Crystal record: CdGe4Se5 (I4/mmm)

CdGe4Se5 was built from CdSn4Se5 (I4/mmm; itself made from PbSn4Te5 by substitution) by replacing Sn by Ge.

Method
PBEsol: plane-wave DFT, gave the structure
HSE06: hybrid DFT, relaxed for itself
PET-OMat-S: machine-learned potential, relaxed for itself
r2SCAN: meta-GGA DFT, relaxed for itself

Computing times, on virtual CPUs of a shared AMD EPYC server
Method | k-points | One run
PBEsol | 7×7×7 | 60 s on 1 CPU
r2SCAN | 7×7×7 | 40 s on 1 CPU
HSE12s | 7×7×7 | 41 s on 16 CPUs
HSE06 | 7×7×7 | 40 s on 16 CPUs
PET-OMat-S | n/a | under 1 s on 1 CPU
One run is the wall time to compute the 10-atom cell from scratch, at fixed geometry with those k-points, plus any analysis of its bands, orbitals and charges, which differs between methods.

A machine-learned potential finds that this structure, once disturbed, distorts and gains at least 19 meV per atom. A review of the runs doubts the band gap from HSE06, as the k-points may have missed a band edge, or a crossing of bands.

Structure
{"space_group": "I4/mmm (No. 139)", "abc_angstrom": [3.943, 3.943, 27.864], "angles": [90, 90, 90], "sites": [["Se", "4e", 0, 0, 0.1009], ["Se", "2b", 0, 0, 0.5], ["Se", "4e", 0, 0, 0.3004], ["Cd", "2a", 0, 0, 0], ["Ge", "4e", 0, 0, 0.3998], ["Ge", "4e", 0, 0, 0.2006]]}

Cd has 6 Se at 2.79 to 2.81 Å; Ge has 6 Se at 2.77 to 2.79 Å.

Stability
At 0 K, PBEsol finds it unstable, with imaginary vibration at the zone centre (down to 70i cm⁻¹).

Properties
Property | Method and value
Band gap (eV) | PBEsol gives 0.00, HSE06 gives 0.35
Formation energy (eV/atom) | PBEsol gives −0.288, HSE06 gives −0.241, PET-OMat-S gives −0.259, r2SCAN gives −0.239
Volume per atom (Å³) | PBEsol gives 21.67, HSE06 gives 22.36, PET-OMat-S gives 23.03, r2SCAN gives 22.38
Harmonic-mean electron mass (m_e) | HSE06 gives 0.162
Highest TO phonon at Γ (cm⁻¹) | PBEsol gives 169, PET-OMat-S gives 155, r2SCAN gives 172

It has no band gap in PBEsol.